Magnetic moments of Sr2TiCrO6 (P1)

The starting structure is that of Sr2TiMnO6 (Pmmm), with Mn replaced by Cr.

Method
VASP relaxed the atoms and the lattice in PBE+U, with PBE PAW potentials (O, Ti_pv, Cr_pv, Sr_sv), a 520 eV cutoff, Gaussian smearing of 0.05 eV, U = 3.7 eV on Cr d and 6×6×3 k-points along the computed cell's own vectors. r2SCAN was run once at that geometry, with no U, from the same starting spins. Its potential for Cr has the 3p shell in the core. The spins are collinear and spin–orbit coupling is left out, so no moment has an orbital part. An atom's moment is the part within a sphere round it, so the atoms' moments needn't add up to the cell's. In a test, such moments on V to Ni lay typically 0.2 to 0.4 μB from measured ordered moments. In a test, a search of spin orders like the one below ended with antiparallel spins for three in four known antiferromagnets, and with parallel ones for seven in eight ferromagnets.

Computing times, on virtual CPUs of a shared Intel Xeon server
Method | k-points | Work | Runs | Total CPU time
PBE+U (VASP) | 6×6×3 | 1 cell of 10 atoms, relaxed | 20 | 3.7 h
r2SCAN (VASP) | 6×6×3 | 1 cell of 10 atoms, fixed geometry | 1 | 21 min
A total includes any relaxation, mostly from another method's geometry, and further runs for band edges, spin states, other properties or references, whose cells and meshes can differ.

The relaxed crystal lies within 0.1 Å of the higher symmetry Amm2. In a test of crystals so near a higher symmetry, about one in twenty had stopped over 1 meV per atom short of its minimum. The PBE+U formation energy is against the pure elements, each relaxed by the same method but with no U on Cr. It includes the fitted corrections of Wang et al. (2021) that the Materials Project uses: −0.687 eV for each O and −1.999 eV for each Cr. In a test on known compounds, such values lay typically 0.05 eV per atom from measured enthalpies, and over 0.18 in one case of ten. It doesn't show whether the crystal is stable against other compounds.

Results
Property | Method and value
Net spin moment of the 10-atom cell | PBE+U gives 2.00 μB, r2SCAN gives 2.00 μB
Formation energy | PBE+U gives −3.069 eV/atom
Volume | PBE+U gives 11.98 Å³ per atom

In PBE+U the state given has parallel spins, and a gap at the computed k-points. Its spins started with sizes of 0.6 μB on Ti and 4 μB on Cr. The crystal was first relaxed from a start with parallel spins, and two other patterns of signs were then tried at that geometry. The first state was taken further. The nearest other had antiparallel spins that cancel, and lay 10 meV per atom of Cr above it. An order that wasn't tried may lie lower. While the symmetry was kept, the lowest of these states had partly filled d levels and no gap. So it was relaxed again with no symmetry, which lets the d orbitals fill otherwise. That lowered it by 15 meV per atom, and gave the structure and values here. The orders weren't compared again. Any distortions of under 0.02 Å were then averaged out. The crystal started in the space group Pmmm and ended in P1. That change may belong to this one state at 0 K, and need not be seen in a sample.

Structure
The crystal is triclinic, P1 (No. 1), with a = 3.925 Å, b = 3.930 Å, c = 7.769 Å, α = 90.0°, β = 90.0°, γ = 89.8°. These and the sites are of the conventional cell, and the computed one has 10 atoms.

Element | Site | Position | Spin moment in PBE+U (μB) | Spin moment in r2SCAN (μB)
O | 1a | 0.5019, 0.9958, 0.2478 | −0.03 | 0.00
O | 1a | 0.5002, 0.9940, 0.7558 | −0.04 | 0.00
O | 1a | 0.4994, 0.4928, 0.5018 | 0.00 | −0.01
O | 1a | 0.9999, 0.9917, 0.5018 | −0.01 | −0.01
O | 1a | 0.5047, 0.4968, 0.0019 | −0.01 | −0.04
O | 1a | 0.0027, 0.9987, 0.0019 | −0.01 | −0.05
Ti | 1a | 0.5090, 0.0064, 0.5000 | 0.01 | 0.03
Cr | 1a | 0.5067, 0.0011, 0.0005 | 2.05 | 2.04
Sr | 1a | 0.0062, 0.5017, 0.2442 | 0.00 | 0.00
Sr | 1a | 0.0063, 0.5017, 0.7570 | 0.00 | 0.00